Relaxed structures: PtNiTe2

Biaxial strain was applied to PtNiTe2 in the (0001) plane. Positive strain is tensile. The atoms and the rest of the lattice relaxed, so that the only stress is the imposed one.

PtNiTe2 (R3m), relaxed in PBEsol (GPAW):
{"group": "R3m", "cell": {"a": 3.868, "c": 19.18}, "sites": [["Ni", "3a", 0, 0, 0.6296], ["Pt", "3a", 0, 0, 0.3632], ["Te", "3a", 0, 0, 0.0993], ["Te", "3a", 0, 0, 0.908]]}

PtNiTe2 (R3m), -1.6% biaxial strain in the (0001) plane, relaxed in PBEsol (GPAW):
{"group": "R3m", "cell": {"a": 3.807, "c": 19.574}, "sites": [["Ni", "3a", 0, 0, 0.6294], ["Pt", "3a", 0, 0, 0.3634], ["Te", "3a", 0, 0, 0.1], ["Te", "3a", 0, 0, 0.9072]]}

PtNiTe2 (R3m), -0.8% biaxial strain in the (0001) plane, relaxed in PBEsol (GPAW):
{"group": "R3m", "cell": {"a": 3.838, "c": 19.377}, "sites": [["Ni", "3a", 0, 0, 0.3705], ["Pt", "3a", 0, 0, 0.6367], ["Te", "3a", 0, 0, 0.0924], ["Te", "3a", 0, 0, 0.9003]]}

PtNiTe2 (R3m), +0.8% biaxial strain in the (0001) plane, relaxed in PBEsol (GPAW):
{"group": "R3m", "cell": {"a": 3.9, "c": 18.983}, "sites": [["Ni", "3a", 0, 0, 0.6296], ["Pt", "3a", 0, 0, 0.363], ["Te", "3a", 0, 0, 0.099], ["Te", "3a", 0, 0, 0.9084]]}

PtNiTe2 (R3m), +1.6% biaxial strain in the (0001) plane, relaxed in PBEsol (GPAW):
{"group": "R3m", "cell": {"a": 3.931, "c": 18.798}, "sites": [["Ni", "3a", 0, 0, 0.6297], ["Pt", "3a", 0, 0, 0.3628], ["Te", "3a", 0, 0, 0.0987], ["Te", "3a", 0, 0, 0.9088]]}

PtNiTe2 (R3m), +1.6% biaxial strain in the (0001) plane, other dimensions held, relaxed in PBEsol (GPAW):
{"group": "R3m", "cell": {"a": 3.931, "c": 19.179}, "sites": [["Ni", "3a", 0, 0, 0.6301], ["Pt", "3a", 0, 0, 0.3626], ["Te", "3a", 0, 0, 0.0973], ["Te", "3a", 0, 0, 0.9099]]}
